Relaxed structures: Rb2TeBr6

Films of Rb2TeBr6 with (101) faces were cut to different thicknesses. Each has the bulk's composition, and bare surfaces. The in-plane lattice was held at the bulk's, and all atoms relaxed.

Rb2TeBr6 (I4/m), relaxed in r2SCAN (VASP):
{"group": "I4/m", "cell": {"a": 7.614, "c": 11.087}, "sites": [["Br", "4e", 0, 0, 0.2454], ["Br", "8h", 0.2173, 0.7174, 0.5], ["Rb", "4d", 0, 0.5, 0.25], ["Te", "2a", 0, 0, 0]]}

The (101) surface of Rb2TeBr6 (I4/m), 6.2 Å film, relaxed in HSE06 (VASP):
9
Lattice="7.7189 0 0 -3.8595 6.8156 0 0 0 16.5639" pbc="T T F"
Br 4.195 0.284 6.731
Br 1.777 3.261 6.741
Br -2.166 3.882 6.704
Rb 0.024 0.193 7.144
Te 3.859 2.48 8.282
Rb -0.024 4.767 9.42
Br 5.942 1.698 9.822
Br 3.524 4.675 9.833
Br 2.166 1.078 9.86

The (101) surface of Rb2TeBr6 (I4/m), 6.2 Å film, relaxed in PBEsol (Quantum ESPRESSO):
9
Lattice="7.4933 0 0 -3.7467 6.6573 0 0 0 16.5639" pbc="T T F"
Br 4.015 0.203 6.733
Br 1.671 3.261 6.748
Br -2.02 3.785 6.691
Rb 0.034 0.183 7.123
Te 3.747 2.422 8.282
Rb -0.034 4.661 9.441
Br 5.822 1.583 9.816
Br 3.478 4.641 9.831
Br 2.02 1.06 9.873

The (101) surface of Rb2TeBr6 (I4/m), 6.2 Å film, relaxed in r2SCAN (VASP):
9
Lattice="7.608 0 0 -3.804 6.7309 0 0 0 16.5639" pbc="T T F"
Br 4.044 0.223 6.726
Br 1.743 3.323 6.736
Br -2.047 3.784 6.69
Rb 0.028 0.19 7.087
Te 3.804 2.449 8.282
Rb -0.028 4.708 9.477
Br 5.865 1.575 9.828
Br 3.565 4.675 9.838
Br 2.047 1.114 9.874

The (101) surface of Rb2TeBr6 (I4/m), 12.4 Å film, relaxed in HSE06 (VASP):
18
Lattice="7.7189 0 0 -3.8595 6.8156 0 0 0 22.7549" pbc="T T F"
Br -2.14 3.945 6.636
Br 4.155 0.346 6.67
Br 1.766 3.385 6.696
Rb 0.026 0.27 7.098
Te 3.858 2.562 8.16
Br 2.163 1.204 9.804
Br 5.913 1.752 9.752
Br 3.572 4.739 9.773
Rb -0.017 4.852 9.799
Rb 3.877 2.587 12.956
Br 0.287 2.7 12.982
Br -2.054 5.687 13.003
Br 1.696 6.235 12.951
Te 0.001 4.878 14.595
Rb -0.026 0.354 15.657
Br 3.564 0.278 16.085
Br -1.719 3.495 16.119
Br 2.094 4.054 16.059

The (101) surface of Rb2TeBr6 (I4/m), 12.4 Å film, relaxed in PBEsol (Quantum ESPRESSO):
18
Lattice="7.4933 0 0 -3.7467 6.6573 0 0 0 22.7549" pbc="T T F"
Br -2.008 3.851 6.701
Br 3.975 0.24 6.77
Br 1.633 3.366 6.803
Rb 0.032 0.248 7.167
Te 3.74 2.494 8.246
Br 5.788 1.646 9.833
Rb -0.028 4.739 9.817
Br 2.034 1.177 9.917
Br 3.515 4.681 9.862
Br 1.712 6.09 12.837
Rb 3.775 2.527 12.937
Br 0.231 2.585 12.893
Br -2.042 5.62 12.922
Te 0.007 4.772 14.509
Rb -0.032 0.361 15.588
Br 3.518 0.369 15.985
Br 2.113 3.901 15.952
Br -1.738 3.416 16.054

The (101) surface of Rb2TeBr6 (I4/m), 12.4 Å film, relaxed in r2SCAN (VASP):
18
Lattice="7.608 0 0 -3.804 6.7309 0 0 0 22.7549" pbc="T T F"
Br -2.042 3.856 6.646
Br 4.012 0.273 6.71
Br 1.711 3.424 6.738
Rb 0.03 0.261 7.086
Te 3.8 2.526 8.196
Br 5.844 1.653 9.79
Br 3.594 4.726 9.814
Rb -0.02 4.794 9.819
Br 2.068 1.225 9.867
Br 0.21 2.621 12.941
Rb 3.824 2.553 12.935
Br 1.736 6.122 12.888
Br -2.04 5.693 12.965
Te 0.004 4.82 14.559
Rb -0.03 0.355 15.669
Br 3.596 0.343 16.045
Br 2.093 3.922 16.017
Br -1.763 3.491 16.109

The (101) surface of Rb2TeBr6 (I4/m), 18.6 Å film, relaxed in HSE06 (VASP):
27
Lattice="7.7189 0 0 -3.8595 6.8156 0 0 0 28.9459" pbc="T T F"
Br -2.171 3.879 6.484
Br 4.046 0.32 6.636
Br 1.738 3.429 6.691
Rb 0.076 0.266 7.009
Te 3.86 2.567 8.098
Br 5.947 1.736 9.622
Br 3.686 4.768 9.696
Rb -0.006 4.869 9.728
Br 2.178 1.274 9.81
Br 1.645 6.23 12.753
Rb 3.849 2.639 12.889
Br 0.113 2.733 12.945
Br -2.136 5.825 13.069
Te 0 4.96 14.473
Br 2.136 4.094 15.877
Br 3.747 0.371 16.001
Rb 0.01 0.464 16.056
Br -1.645 3.689 16.193
Br 1.682 1.83 19.136
Rb 0.006 5.05 19.218
Br 5.631 1.368 19.324
Br 4.033 5.151 19.25
Te -0.001 0.537 20.848
Rb 3.783 2.837 21.937
Br -0.187 2.784 22.31
Br -1.738 6.49 22.255
Br 2.171 6.04 22.462

The (101) surface of Rb2TeBr6 (I4/m), 18.6 Å film, relaxed in PBEsol (Quantum ESPRESSO):
27
Lattice="7.4933 0 0 -3.7467 6.6573 0 0 0 28.9459" pbc="T T F"
Br -2.097 3.752 6.626
Br 3.894 0.15 6.774
Br 1.557 3.289 6.826
Rb -0.003 0.16 7.143
Te 3.692 2.418 8.232
Br 5.779 1.589 9.773
Br 3.518 4.615 9.847
Rb -0.066 4.679 9.813
Br 2.009 1.121 9.948
Br 1.599 6.084 12.676
Rb 3.699 2.547 12.892
Br 0.059 2.587 12.964
Br -2.183 5.702 13.108
Te 0 4.844 14.473
Br 2.183 3.986 15.838
Br 3.688 0.444 15.982
Rb 0.048 0.485 16.054
Br -1.599 3.604 16.27
Br 1.738 1.91 18.998
Rb 0.066 5.01 19.133
Br 3.975 5.074 19.099
Br 5.461 1.443 19.173
Te 0.054 0.614 20.714
Rb 3.749 2.871 21.803
Br -1.557 6.4 22.12
Br -0.148 2.882 22.172
Br 2.097 5.936 22.32

The (101) surface of Rb2TeBr6 (I4/m), 18.6 Å film, relaxed in r2SCAN (VASP):
27
Lattice="7.608 0 0 -3.804 6.7309 0 0 0 28.9459" pbc="T T F"
Br -2.091 3.803 6.519
Br 3.952 0.233 6.656
Br 1.669 3.402 6.704
Rb 0.03 0.224 6.998
Te 3.786 2.5 8.128
Br 5.861 1.633 9.676
Br 3.632 4.71 9.742
Rb -0.027 4.779 9.748
Br 2.072 1.222 9.841
Br 1.665 6.146 12.733
Br 0.086 2.649 12.942
Rb 3.78 2.6 12.882
Br -2.138 5.787 13.051
Te 0 4.898 14.473
Br 2.138 4.009 15.895
Br 3.718 0.416 16.004
Rb 0.024 0.465 16.064
Br -1.665 3.65 16.213
Br 1.732 1.843 19.105
Rb 0.027 5.017 19.198
Br 3.976 5.086 19.204
Br 5.551 1.432 19.27
Te 0.018 0.565 20.818
Rb 3.774 2.841 21.948
Br -1.669 6.394 22.242
Br -0.148 2.832 22.29
Br 2.091 5.993 22.427
